Relaxed structures: Ba4Bi2O

In Ba4Bi2O, every O atom was replaced by S or Se. Each began in the structure of Ba4Bi2O, and the atoms and the lattice relaxed within its symmetry.

Ba4Bi2O (I4mm), relaxed in HSE06 (VASP):
{"group": "I4mm", "cell": {"a": 5.274, "c": 18.927}, "sites": [["Ba", "2a", 0, 0, 0.6548], ["Ba", "2a", 0, 0, 0.9992], ["Ba", "4b", 0, 0.5, 0.3375], ["Bi", "2a", 0, 0, 0.1984], ["Bi", "2a", 0, 0, 0.4721], ["O", "2a", 0, 0, 0.8579]]}

Ba4Bi2O (I4mm), relaxed in PBEsol (VASP):
{"group": "I4mm", "cell": {"a": 5.212, "c": 18.687}, "sites": [["Ba", "2a", 0, 0, 0.6551], ["Ba", "2a", 0, 0, 0.9996], ["Ba", "4b", 0, 0.5, 0.337], ["Bi", "2a", 0, 0, 0.1979], ["Bi", "2a", 0, 0, 0.4721], ["O", "2a", 0, 0, 0.8587]]}

Ba4Bi2O (I4mm), relaxed in mBEEF (VASP):
{"group": "I4mm", "cell": {"a": 5.297, "c": 19.008}, "sites": [["Ba", "2a", 0, 0, 0.6532], ["Ba", "2a", 0, 0, 0.9987], ["Ba", "4b", 0, 0.5, 0.3375], ["Bi", "2a", 0, 0, 0.1989], ["Bi", "2a", 0, 0, 0.4721], ["O", "2a", 0, 0, 0.8596]]}

Ba4Bi2O (I4mm), relaxed in vdW-DF-cx (SIESTA):
{"group": "I4mm", "cell": {"a": 5.238, "c": 18.616}, "sites": [["Ba", "2a", 0, 0, 0.0008], ["Ba", "2a", 0, 0, 0.6578], ["Ba", "4b", 0, 0.5, 0.3367], ["Bi", "2a", 0, 0, 0.1976], ["Bi", "2a", 0, 0, 0.4729], ["O", "2a", 0, 0, 0.8551]]}

Ba4Bi2S (I4/mmm), unstable to distortion according to a learned potential, relaxed in PBEsol (VASP):
{"group": "I4/mmm", "cell": {"a": 5.762, "c": 18.165}, "sites": [["Ba", "4c", 0, 0.5, 0], ["Ba", "4e", 0, 0, 0.323], ["Bi", "4e", 0, 0, 0.1323], ["S", "2b", 0, 0, 0.5]]}

Ba4Bi2S (I4/mmm), unstable to distortion according to a learned potential, relaxed in r2SCAN (VASP):
{"group": "I4/mmm", "cell": {"a": 5.838, "c": 18.466}, "sites": [["Ba", "4c", 0, 0.5, 0], ["Ba", "4e", 0, 0, 0.3225], ["Bi", "4e", 0, 0, 0.1331], ["S", "2b", 0, 0, 0.5]]}

Ba4Bi2S (I4/mmm), unstable to distortion according to a learned potential, relaxed in mBEEF (VASP):
{"group": "I4/mmm", "cell": {"a": 5.855, "c": 18.474}, "sites": [["Ba", "4c", 0, 0.5, 0], ["Ba", "4e", 0, 0, 0.3215], ["Bi", "4e", 0, 0, 0.1333], ["S", "2b", 0, 0, 0.5]]}

Ba4Bi2S (I4/mmm), unstable to distortion according to a learned potential, relaxed in vdW-DF-cx (SIESTA):
{"group": "I4/mmm", "cell": {"a": 5.77, "c": 18.254}, "sites": [["Ba", "4c", 0, 0.5, 0], ["Ba", "4e", 0, 0, 0.323], ["Bi", "4e", 0, 0, 0.1324], ["S", "2b", 0, 0, 0.5]]}

Ba4Bi2Se (I4/mmm), unstable to distortion according to a learned potential, relaxed in PBEsol (VASP):
{"group": "I4/mmm", "cell": {"a": 5.914, "c": 18.186}, "sites": [["Ba", "4c", 0, 0.5, 0], ["Ba", "4e", 0, 0, 0.3195], ["Bi", "4e", 0, 0, 0.1301], ["Se", "2b", 0, 0, 0.5]]}

Ba4Bi2Se (I4/mmm), unstable to distortion according to a learned potential, relaxed in r2SCAN (VASP):
{"group": "I4/mmm", "cell": {"a": 5.99, "c": 18.494}, "sites": [["Ba", "4c", 0, 0.5, 0], ["Ba", "4e", 0, 0, 0.3192], ["Bi", "4e", 0, 0, 0.1312], ["Se", "2b", 0, 0, 0.5]]}

Ba4Bi2Se (I4/mmm), unstable to distortion according to a learned potential, relaxed in mBEEF (VASP):
{"group": "I4/mmm", "cell": {"a": 6.006, "c": 18.495}, "sites": [["Ba", "4c", 0, 0.5, 0], ["Ba", "4e", 0, 0, 0.3182], ["Bi", "4e", 0, 0, 0.1316], ["Se", "2b", 0, 0, 0.5]]}

Ba4Bi2Se (I4/mmm), unstable to distortion according to a learned potential, relaxed in vdW-DF-cx (SIESTA):
{"group": "I4/mmm", "cell": {"a": 5.919, "c": 18.273}, "sites": [["Ba", "4c", 0, 0.5, 0], ["Ba", "4e", 0, 0, 0.3195], ["Bi", "4e", 0, 0, 0.1303], ["Se", "2b", 0, 0, 0.5]]}
